Relaxed structures: HgZn5S3Se3

In HgZn5S3Se3, one Zn atom in 15 (site 1 of 5) was replaced by Mg, Al or Cu. All runs used one cell of 36 atoms, in which the atoms and the lattice relaxed.

HgZn5S3Se3 (P3m1), relaxed in PBEsol (VASP):
{"group": "P3m1", "cell": {"a": 3.945, "c": 19.424}, "sites": [["Hg", "1b", "1/3", "2/3", 0.6596], ["S", "1a", 0, 0, 0.3747], ["S", "1b", "1/3", "2/3", 0.5299], ["S", "1c", "2/3", "1/3", 0.714], ["Se", "1a", 0, 0, 0.876], ["Se", "1b", "1/3", "2/3", 0.0448], ["Se", "1c", "2/3", "1/3", 0.2135], ["Zn", "1a", 0, 0, 0.0013], ["Zn", "1a", 0, 0, 0.4946], ["Zn", "1b", "1/3", "2/3", 0.17], ["Zn", "1c", "2/3", "1/3", 0.3392], ["Zn", "1c", "2/3", "1/3", 0.8325]]}

Mg substituting for Zn (site 1 of 5) in HgZn5S3Se3 (P3m1), 1 in 15, relaxed in PBEsol (VASP):
{"group": "P31m", "cell": {"a": 6.853, "c": 19.487}, "sites": [["Hg", "3c", 0, 0.6687, 0.341], ["Mg", "1a", 0, 0, 0.9999], ["S", "1a", 0, 0, 0.6248], ["S", "2b", "1/3", "2/3", 0.6249], ["S", "3c", 0, 0.3355, 0.2874], ["S", "3c", 0, 0.6669, 0.4704], ["Se", "1a", 0, 0, 0.13], ["Se", "2b", "1/3", "2/3", 0.1242], ["Se", "3c", 0, 0.3318, 0.7853], ["Se", "3c", 0, 0.6563, 0.9531], ["Zn", "1a", 0, 0, 0.5054], ["Zn", "2b", "1/3", "2/3", 0.5053], ["Zn", "2b", "1/3", "2/3", 0.9986], ["Zn", "3c", 0, 0.333, 0.66], ["Zn", "3c", 0, 0.3362, 0.1692], ["Zn", "3c", 0, 0.6646, 0.8282]]}

Al substituting for Zn (site 1 of 5) in HgZn5S3Se3 (P3m1), 1 in 15, relaxed in PBEsol (VASP):
{"group": "P31m", "cell": {"a": 6.849, "c": 19.582}, "sites": [["Al", "1a", 0, 0, 0.9991], ["Hg", "3c", 0, 0.6626, 0.3417], ["S", "1a", 0, 0, 0.626], ["S", "2b", "1/3", "2/3", 0.6259], ["S", "3c", 0, 0.3298, 0.2855], ["S", "3c", 0, 0.6665, 0.4713], ["Se", "1a", 0, 0, 0.1219], ["Se", "2b", "1/3", "2/3", 0.1242], ["Se", "3c", 0, 0.3349, 0.7861], ["Se", "3c", 0, 0.6696, 0.9545], ["Zn", "1a", 0, 0, 0.5052], ["Zn", "2b", "1/3", "2/3", 0.0017], ["Zn", "2b", "1/3", "2/3", 0.5053], ["Zn", "3c", 0, 0.3335, 0.6587], ["Zn", "3c", 0, 0.337, 0.1699], ["Zn", "3c", 0, 0.6689, 0.8268]]}

Cu substituting for Zn (site 1 of 5) in HgZn5S3Se3 (P3m1), 1 in 15, relaxed in PBEsol (VASP):
{"group": "P31m", "cell": {"a": 6.803, "c": 19.448}, "sites": [["Cu", "1a", 0, 0, 0.9985], ["Hg", "3c", 0, 0.6679, 0.3405], ["S", "1a", 0, 0, 0.6254], ["S", "2b", "1/3", "2/3", 0.6253], ["S", "3c", 0, 0.3342, 0.2855], ["S", "3c", 0, 0.6667, 0.47], ["Se", "1a", 0, 0, 0.1208], ["Se", "2b", "1/3", "2/3", 0.1234], ["Se", "3c", 0, 0.333, 0.7868], ["Se", "3c", 0, 0.6741, 0.9559], ["Zn", "1a", 0, 0, 0.5059], ["Zn", "2b", "1/3", "2/3", 0.5057], ["Zn", "2b", "1/3", "2/3", 0.9979], ["Zn", "3c", 0, 0.3294, 0.1668], ["Zn", "3c", 0, 0.3334, 0.6614], ["Zn", "3c", 0, 0.6661, 0.8313]]}
